Relaxed structures: GaSCl

In GaSCl, every S atom was replaced by O, Se or Te. Each began in the structure of GaSCl, and the atoms and the lattice relaxed within its symmetry.

GaSCl (P21/m), relaxed in LDA (GPAW):
{"group": "P2_1/m", "cell": {"a": 5.12, "b": 3.624, "c": 7.185, "beta": 92.1}, "sites": [["Cl", "2e", 0.2765, 0.25, 0.5989], ["Ga", "2e", 0.0207, 0.25, 0.8285], ["S", "2e", 0.2469, 0.25, 0.1214]]}

GaSCl (P21/m), relaxed in optPBE-vdW (VASP):
{"group": "P2_1/m", "cell": {"a": 5.445, "b": 3.707, "c": 7.538, "beta": 90.99}, "sites": [["Cl", "2e", 0.2707, 0.25, 0.6117], ["Ga", "2e", 0.0252, 0.25, 0.8327], ["S", "2e", 0.2286, 0.25, 0.1187]]}

GaSCl (P21/m), relaxed in r2SCAN+D3(BJ)-ATM+SOC (our DFT code):
{"group": "P2_1/m", "cell": {"a": 5.392, "b": 3.656, "c": 7.413, "beta": 90.93}, "sites": [["Cl", "2e", 0.2695, 0.25, 0.611], ["Ga", "2e", 0.025, 0.25, 0.8327], ["S", "2e", 0.2268, 0.25, 0.1192]]}

GaSCl (P21/m), relaxed in HSE06+D3 (VASP):
{"group": "P2_1/m", "cell": {"a": 5.62, "b": 3.664, "c": 7.556, "beta": 90.43}, "sites": [["Cl", "2e", 0.2682, 0.25, 0.6202], ["Ga", "2e", 0.0298, 0.25, 0.8363], ["S", "2e", 0.2129, 0.25, 0.1194]]}

GaOCl (P21/m), unstable to distortion according to a learned potential, relaxed in r2SCAN+D3(BJ) (our DFT code):
{"group": "P2_1/m", "cell": {"a": 5.583, "b": 3.339, "c": 6.367, "beta": 113.23}, "sites": [["Cl", "2e", 0.3876, 0.75, 0.7163], ["Ga", "2e", 0.1978, 0.25, 0.1498], ["O", "2e", 0.055, 0.75, 0.1667]]}

GaOCl (P21/m), unstable to distortion according to a learned potential, relaxed in rVV10 (our DFT code):
{"group": "P2_1/m", "cell": {"a": 5.654, "b": 3.372, "c": 6.351, "beta": 112.88}, "sites": [["Cl", "2e", 0.3855, 0.75, 0.7143], ["Ga", "2e", 0.2001, 0.25, 0.1536], ["O", "2e", 0.0512, 0.75, 0.1711]]}

GaOCl (P21/m), unstable to distortion according to a learned potential, relaxed in r2SCAN+D3(BJ)-ATM+SOC (our DFT code):
{"group": "P2_1/m", "cell": {"a": 5.602, "b": 3.34, "c": 6.419, "beta": 113.59}, "sites": [["Cl", "2e", 0.3883, 0.75, 0.7158], ["Ga", "2e", 0.1974, 0.25, 0.1501], ["O", "2e", 0.0545, 0.75, 0.1658]]}

GaOCl (P21/m), unstable to distortion according to a learned potential, relaxed in HSE06+D3 (VASP) (doubtful: it relaxed to a cell whose proportions differ from the given one's by over 8%):
{"group": "P2_1/m", "cell": {"a": 5.78, "b": 3.333, "c": 6.69, "beta": 112.85}, "sites": [["Cl", "2e", 0.3165, 0.25, 0.7091], ["Ga", "2e", 0.0435, 0.25, 0.8478], ["O", "2e", 0.1061, 0.25, 0.157]]}

GaSeCl (P21/m), relaxed in r2SCAN+D3(BJ) (our DFT code):
{"group": "P2_1/m", "cell": {"a": 5.492, "b": 3.796, "c": 7.5, "beta": 90.75}, "sites": [["Cl", "2e", 0.2682, 0.25, 0.6085], ["Ga", "2e", 0.0297, 0.25, 0.8308], ["Se", "2e", 0.2415, 0.25, 0.1261]]}

GaSeCl (P21/m), relaxed in rVV10 (our DFT code):
{"group": "P2_1/m", "cell": {"a": 5.399, "b": 3.874, "c": 7.523, "beta": 91.38}, "sites": [["Cl", "2e", 0.2725, 0.25, 0.6023], ["Ga", "2e", 0.0271, 0.25, 0.8273], ["Se", "2e", 0.2535, 0.25, 0.1276]]}

GaSeCl (P21/m), relaxed in r2SCAN+D3(BJ)-ATM+SOC (our DFT code):
{"group": "P2_1/m", "cell": {"a": 5.528, "b": 3.8, "c": 7.523, "beta": 90.64}, "sites": [["Cl", "2e", 0.2679, 0.25, 0.6096], ["Ga", "2e", 0.0303, 0.25, 0.8313], ["Se", "2e", 0.2394, 0.25, 0.126]]}

GaSeCl (P21/m), relaxed in HSE06+D3 (VASP):
{"group": "P2_1/m", "cell": {"a": 5.757, "b": 3.808, "c": 7.64, "beta": 90.09}, "sites": [["Cl", "2e", 0.2662, 0.25, 0.6174], ["Ga", "2e", 0.0339, 0.25, 0.834], ["Se", "2e", 0.2258, 0.25, 0.1258]]}

GaTeCl (P21/m), relaxed in r2SCAN+D3(BJ) (our DFT code):
{"group": "P2_1/m", "cell": {"a": 5.682, "b": 4.095, "c": 7.73, "beta": 90.44}, "sites": [["Cl", "2e", 0.2661, 0.25, 0.6074], ["Ga", "2e", 0.0376, 0.25, 0.8286], ["Te", "2e", 0.2545, 0.25, 0.1379]]}

GaTeCl (P21/m), relaxed in rVV10 (our DFT code):
{"group": "P2_1/m", "cell": {"a": 5.546, "b": 4.195, "c": 7.725, "beta": 91.23}, "sites": [["Cl", "2e", 0.2707, 0.25, 0.5999], ["Ga", "2e", 0.0344, 0.25, 0.8254], ["Te", "2e", 0.2687, 0.25, 0.1406]]}

GaTeCl (P21/m), relaxed in LDA (GPAW):
{"group": "P2_1/m", "cell": {"a": 5.304, "b": 4.067, "c": 7.486, "beta": 91.4}, "sites": [["Cl", "2e", 0.2743, 0.25, 0.5953], ["Ga", "2e", 0.0332, 0.25, 0.8269], ["Te", "2e", 0.2768, 0.25, 0.1409]]}

GaTeCl (P21/m), relaxed in optPBE-vdW (VASP):
{"group": "P2_1/m", "cell": {"a": 5.792, "b": 4.168, "c": 7.848, "beta": 90.45}, "sites": [["Cl", "2e", 0.2676, 0.25, 0.6079], ["Ga", "2e", 0.038, 0.25, 0.8286], ["Te", "2e", 0.2545, 0.25, 0.1385]]}

GaTeCl (P21/m), relaxed in r2SCAN+D3(BJ)-ATM+SOC (our DFT code):
{"group": "P2_1/m", "cell": {"a": 5.715, "b": 4.102, "c": 7.753, "beta": 90.36}, "sites": [["Cl", "2e", 0.2659, 0.25, 0.6084], ["Ga", "2e", 0.0381, 0.25, 0.8289], ["Te", "2e", 0.2526, 0.25, 0.1378]]}

GaTeCl (P21/m), relaxed in HSE06+D3 (VASP):
{"group": "P2_1/m", "cell": {"a": 5.945, "b": 4.091, "c": 7.815, "beta": 90.18}, "sites": [["Cl", "2e", 0.2631, 0.75, 0.3864], ["Ga", "2e", 0.0397, 0.75, 0.1698], ["Te", "2e", 0.2406, 0.75, 0.8632]]}

GaSeCl (P21/m), held on the lattice of GaSCl, relaxed in r2SCAN+D3(BJ) (our DFT code):
{"group": "P2_1/m", "cell": {"a": 5.356, "b": 3.653, "c": 7.392, "beta": 91.05}, "sites": [["Cl", "2e", 0.2701, 0.25, 0.6018], ["Ga", "2e", 0.0299, 0.25, 0.828], ["Se", "2e", 0.2548, 0.25, 0.1252]]}

GaSeCl (P21/m), held on the lattice of GaSCl, relaxed in rVV10 (our DFT code):
{"group": "P2_1/m", "cell": {"a": 5.268, "b": 3.71, "c": 7.431, "beta": 91.5}, "sites": [["Cl", "2e", 0.2739, 0.25, 0.5958], ["Ga", "2e", 0.0282, 0.25, 0.8251], ["Se", "2e", 0.2667, 0.25, 0.1262]]}

GaSeCl (P21/m), held on the lattice of GaSCl, relaxed in r2SCAN+D3(BJ)-ATM+SOC (our DFT code):
{"group": "P2_1/m", "cell": {"a": 5.392, "b": 3.656, "c": 7.413, "beta": 90.92}, "sites": [["Cl", "2e", 0.2699, 0.25, 0.6029], ["Ga", "2e", 0.0305, 0.25, 0.8285], ["Se", "2e", 0.2527, 0.25, 0.125]]}

GaSeCl (P21/m), held on the lattice of GaSCl, relaxed in HSE06+D3 (VASP):
{"group": "P2_1/m", "cell": {"a": 5.624, "b": 3.664, "c": 7.556, "beta": 90.47}, "sites": [["Cl", "2e", 0.2677, 0.25, 0.612], ["Ga", "2e", 0.0341, 0.25, 0.8318], ["Se", "2e", 0.239, 0.25, 0.1248]]}
